Computed properties of Ti3Co2PdSi3 (Amm2)

Ti3Co2PdSi3 was modelled from TiCoSi (P-62m) by replacing 33.3% of the Co by Ru in an ordered pattern, then replacing Ru by Pd.

Method
Structure relaxed by r2SCAN in the program VASP. Relaxed separately: PBEsol (VASP), the machine-learned potential MACE-MPA-0 and BLYP (Quantum ESPRESSO).

Computing times, on virtual CPUs of a shared Intel Xeon server
Method | k-points | One run
r2SCAN (VASP) | 6×6×9 | not given
PBEsol (VASP) | 6×6×9 | not given
BLYP (Quantum ESPRESSO) | 6×6×9 | 2.1 min on 8 CPUs
MS2 (GPAW) | 6×6×9 | not given
MS0 (VASP) | 6×6×9 | not given
MACE-MPA-0 | n/a | under 1 s on 1 CPU
One run is the wall time to compute the 9-atom cell from scratch, at fixed geometry with those k-points, plus any analysis of its bands, orbitals and charges, which differs between methods.

The properties listed below are for a state with no moment on Co. Optical values are for the mean permittivity over polarisations, from direct transitions, broadened by 0.1 eV or more, and lack excitons, local fields and phonons. They have a k-mesh of their own (10×10×14), which can leave them a few per cent off. Free electrons have Gaussian fillings of 0.2 eV here, and an assumed damping of 0.1 eV. In tests on known metals, the reflectance of orange or red light was typically 5 points off, but up to 30 in coloured ones such as copper and gold. In tests on known crystals, the index and extinction at 193 nm were typically 0.1 off, and at times 0.6.

Structure
The crystal is orthorhombic (Amm2). Its primitive cell in POSCAR format:
Ti3Co2PdSi3
1.0
6.2336 0 0
-3.1168 5.1899 0
0 0 3.7282
Si Ti Pd Co
3 3 1 2
Direct
0.0175 0 0
0.3207 0.6556 0.5
0.6651 0.3444 0.5
0.422 0 0
0.557 0.5617 0
0.9952 0.4383 0
0.7577 0 0.5
0.2558 0.2467 0.5
0.009 0.7533 0.5

Properties
Property | Method and value
Formation energy (eV/atom) | r2SCAN gives −0.765, PBEsol gives −0.857, MACE-MPA-0 gives −0.799, BLYP gives −0.617
Volume per atom (Å³) | r2SCAN gives 13.40, PBEsol gives 13.21, MACE-MPA-0 gives 13.61, BLYP gives 14.17
Reflectance at 589 nm (%) | r2SCAN gives 54.1, PBEsol gives 54.5
Refractive index at 589 nm | r2SCAN gives 3.43, PBEsol gives 3.37
Extinction coefficient at 193 nm | r2SCAN gives 1.91, PBEsol gives 1.99
Bulk modulus (GPa) | MACE-MPA-0 gives 185

It has no band gap in r2SCAN, and the states at the Fermi level are mainly Ti d and Co d. The hybrid HSE06 in the program VASP has no result, as it failed a test of convergence.

Stability
At 0 K, MACE-MPA-0 finds it unstable, with imaginary vibration in a supercell of 72 atoms (down to 68i cm⁻¹).